Relaxed structures: NbMoAs2

In NbMoAs2, every As atom was replaced by Si or Ge. Each began in the structure of NbMoAs2, and the atoms and the lattice relaxed within its symmetry.

NbMoAs2 (P3m1), relaxed in LDA (VASP):
{"group": "P3m1", "cell": {"a": 3.328, "c": 13.586}, "sites": [["As", "1b", "1/3", "2/3", 0.1255], ["As", "1b", "1/3", "2/3", 0.3819], ["As", "1c", "2/3", "1/3", 0.6257], ["As", "1c", "2/3", "1/3", 0.8666], ["Mo", "1a", 0, 0, 0.504], ["Mo", "1a", 0, 0, 0.7457], ["Nb", "1a", 0, 0, 0.2542], ["Nb", "1a", 0, 0, 0.9965]]}

NbMoAs2 (P3m1), relaxed in r2SCAN (our DFT code):
{"group": "P3m1", "cell": {"a": 3.383, "c": 13.609}, "sites": [["As", "1b", "1/3", "2/3", 0.1254], ["As", "1b", "1/3", "2/3", 0.3814], ["As", "1c", "2/3", "1/3", 0.6257], ["As", "1c", "2/3", "1/3", 0.8669], ["Mo", "1a", 0, 0, 0.5039], ["Mo", "1a", 0, 0, 0.7459], ["Nb", "1a", 0, 0, 0.2541], ["Nb", "1a", 0, 0, 0.9967]]}

NbMoAs2 (P3m1), relaxed in HSE06 (our DFT code):
{"group": "P3m1", "cell": {"a": 3.345, "c": 13.601}, "sites": [["As", "1b", "1/3", "2/3", 0.1255], ["As", "1b", "1/3", "2/3", 0.3814], ["As", "1c", "2/3", "1/3", 0.626], ["As", "1c", "2/3", "1/3", 0.8665], ["Mo", "1a", 0, 0, 0.5039], ["Mo", "1a", 0, 0, 0.7459], ["Nb", "1a", 0, 0, 0.2541], ["Nb", "1a", 0, 0, 0.9967]]}

NbMoAs2 (P3m1), relaxed in HSE12s (our DFT code):
{"group": "P3m1", "cell": {"a": 3.339, "c": 13.58}, "sites": [["As", "1b", "1/3", "2/3", 0.1254], ["As", "1b", "1/3", "2/3", 0.3815], ["As", "1c", "2/3", "1/3", 0.6262], ["As", "1c", "2/3", "1/3", 0.8663], ["Mo", "1a", 0, 0, 0.504], ["Mo", "1a", 0, 0, 0.7459], ["Nb", "1a", 0, 0, 0.2541], ["Nb", "1a", 0, 0, 0.9966]]}

NbMoSi2 (P3m1), relaxed in r2SCAN (our DFT code):
{"group": "P3m1", "cell": {"a": 3.124, "c": 14.702}, "sites": [["Mo", "1a", 0, 0, 0.5065], ["Mo", "1a", 0, 0, 0.7448], ["Nb", "1a", 0, 0, 0.2559], ["Nb", "1a", 0, 0, 0.9927], ["Si", "1b", "1/3", "2/3", 0.124], ["Si", "1b", "1/3", "2/3", 0.3876], ["Si", "1c", "2/3", "1/3", 0.6257], ["Si", "1c", "2/3", "1/3", 0.8627]]}

NbMoSi2 (P3m1), relaxed in HSE06 (our DFT code):
{"group": "P3m1", "cell": {"a": 3.096, "c": 14.716}, "sites": [["Mo", "1a", 0, 0, 0.5066], ["Mo", "1a", 0, 0, 0.7446], ["Nb", "1a", 0, 0, 0.2562], ["Nb", "1a", 0, 0, 0.9926], ["Si", "1b", "1/3", "2/3", 0.1242], ["Si", "1b", "1/3", "2/3", 0.3882], ["Si", "1c", "2/3", "1/3", 0.6258], ["Si", "1c", "2/3", "1/3", 0.8619]]}

NbMoSi2 (P3m1), relaxed in HSE12s (our DFT code):
{"group": "P3m1", "cell": {"a": 3.09, "c": 14.696}, "sites": [["Mo", "1a", 0, 0, 0.5068], ["Mo", "1a", 0, 0, 0.7444], ["Nb", "1a", 0, 0, 0.2564], ["Nb", "1a", 0, 0, 0.9924], ["Si", "1b", "1/3", "2/3", 0.1242], ["Si", "1b", "1/3", "2/3", 0.3885], ["Si", "1c", "2/3", "1/3", 0.6258], ["Si", "1c", "2/3", "1/3", 0.8615]]}

NbMoGe2 (P3m1), relaxed in LDA (VASP):
{"group": "P3m1", "cell": {"a": 3.092, "c": 15.383}, "sites": [["Ge", "1b", "1/3", "2/3", 0.1244], ["Ge", "1b", "1/3", "2/3", 0.3854], ["Ge", "1c", "2/3", "1/3", 0.6254], ["Ge", "1c", "2/3", "1/3", 0.8648], ["Mo", "1a", 0, 0, 0.5053], ["Mo", "1a", 0, 0, 0.7458], ["Nb", "1a", 0, 0, 0.2549], ["Nb", "1a", 0, 0, 0.994]]}

NbMoGe2 (P3m1), relaxed in r2SCAN (our DFT code):
{"group": "P3m1", "cell": {"a": 3.196, "c": 14.956}, "sites": [["Ge", "1b", "1/3", "2/3", 0.1241], ["Ge", "1b", "1/3", "2/3", 0.3857], ["Ge", "1c", "2/3", "1/3", 0.6258], ["Ge", "1c", "2/3", "1/3", 0.8645], ["Mo", "1a", 0, 0, 0.5056], ["Mo", "1a", 0, 0, 0.7458], ["Nb", "1a", 0, 0, 0.2549], ["Nb", "1a", 0, 0, 0.9936]]}

NbMoGe2 (P3m1), relaxed in HSE06 (our DFT code):
{"group": "P3m1", "cell": {"a": 3.158, "c": 15.06}, "sites": [["Ge", "1b", "1/3", "2/3", 0.1242], ["Ge", "1b", "1/3", "2/3", 0.3863], ["Ge", "1c", "2/3", "1/3", 0.6257], ["Ge", "1c", "2/3", "1/3", 0.8638], ["Mo", "1a", 0, 0, 0.5058], ["Mo", "1a", 0, 0, 0.7457], ["Nb", "1a", 0, 0, 0.2551], ["Nb", "1a", 0, 0, 0.9935]]}

NbMoGe2 (P3m1), relaxed in HSE12s (our DFT code):
{"group": "P3m1", "cell": {"a": 3.152, "c": 15.046}, "sites": [["Ge", "1b", "1/3", "2/3", 0.1243], ["Ge", "1b", "1/3", "2/3", 0.3867], ["Ge", "1c", "2/3", "1/3", 0.6256], ["Ge", "1c", "2/3", "1/3", 0.8633], ["Mo", "1a", 0, 0, 0.506], ["Mo", "1a", 0, 0, 0.7454], ["Nb", "1a", 0, 0, 0.2555], ["Nb", "1a", 0, 0, 0.9932]]}

NbMoSi2 (P3m1), held on the lattice of NbMoAs2, relaxed in PBEsol (our DFT code):
{"group": "P3m1", "cell": {"a": 3.336, "c": 13.635}, "sites": [["Mo", "1a", 0, 0, 0.5049], ["Mo", "1a", 0, 0, 0.7465], ["Nb", "1a", 0, 0, 0.2523], ["Nb", "1a", 0, 0, 0.996], ["Si", "1b", "1/3", "2/3", 0.1237], ["Si", "1b", "1/3", "2/3", 0.3852], ["Si", "1c", "2/3", "1/3", 0.6265], ["Si", "1c", "2/3", "1/3", 0.865]]}

NbMoSi2 (P3m1), held on the lattice of NbMoAs2, relaxed in r2SCAN (our DFT code):
{"group": "P3m1", "cell": {"a": 3.383, "c": 13.61}, "sites": [["Mo", "1a", 0, 0, 0.5047], ["Mo", "1a", 0, 0, 0.7467], ["Nb", "1a", 0, 0, 0.2514], ["Nb", "1a", 0, 0, 0.9964], ["Si", "1b", "1/3", "2/3", 0.1234], ["Si", "1b", "1/3", "2/3", 0.3858], ["Si", "1c", "2/3", "1/3", 0.6269], ["Si", "1c", "2/3", "1/3", 0.8646]]}

NbMoSi2 (P3m1), held on the lattice of NbMoAs2, relaxed in HSE06 (our DFT code):
{"group": "P3m1", "cell": {"a": 3.345, "c": 13.601}, "sites": [["Mo", "1a", 0, 0, 0.5041], ["Mo", "1a", 0, 0, 0.7468], ["Nb", "1a", 0, 0, 0.2508], ["Nb", "1a", 0, 0, 0.9971], ["Si", "1b", "1/3", "2/3", 0.1235], ["Si", "1b", "1/3", "2/3", 0.3862], ["Si", "1c", "2/3", "1/3", 0.627], ["Si", "1c", "2/3", "1/3", 0.8644]]}

NbMoSi2 (P3m1), held on the lattice of NbMoAs2, relaxed in HSE12s (our DFT code):
{"group": "P3m1", "cell": {"a": 3.339, "c": 13.58}, "sites": [["Mo", "1a", 0, 0, 0.5042], ["Mo", "1a", 0, 0, 0.7468], ["Nb", "1a", 0, 0, 0.2508], ["Nb", "1a", 0, 0, 0.997], ["Si", "1b", "1/3", "2/3", 0.1234], ["Si", "1b", "1/3", "2/3", 0.3865], ["Si", "1c", "2/3", "1/3", 0.6271], ["Si", "1c", "2/3", "1/3", 0.8642]]}
